Relaxed structures: RbVF3

In RbVF3, every V atom was replaced by Nb or Ta. Each began in the structure of RbVF3, and the atoms and the lattice relaxed within its symmetry.

RbVF3 (Pm-3m), spin-polarized, relaxed in PBE (GPAW):
{"group": "Pm-3m", "cell": {"a": 4.228}, "sites": [["F", "3c", 0, 0.5, 0.5], ["Rb", "1a", 0, 0, 0], ["V", "1b", 0.5, 0.5, 0.5]]}

RbTaF3 (Pm-3m), held on the lattice of RbVF3, relaxed in PBE (GPAW) (doubtful: a missing or small moment may come from starting with too little spin, or none):
{"group": "Pm-3m", "cell": {"a": 4.228}, "sites": [["F", "3c", 0, 0.5, 0.5], ["Rb", "1a", 0, 0, 0], ["Ta", "1b", 0.5, 0.5, 0.5]]}
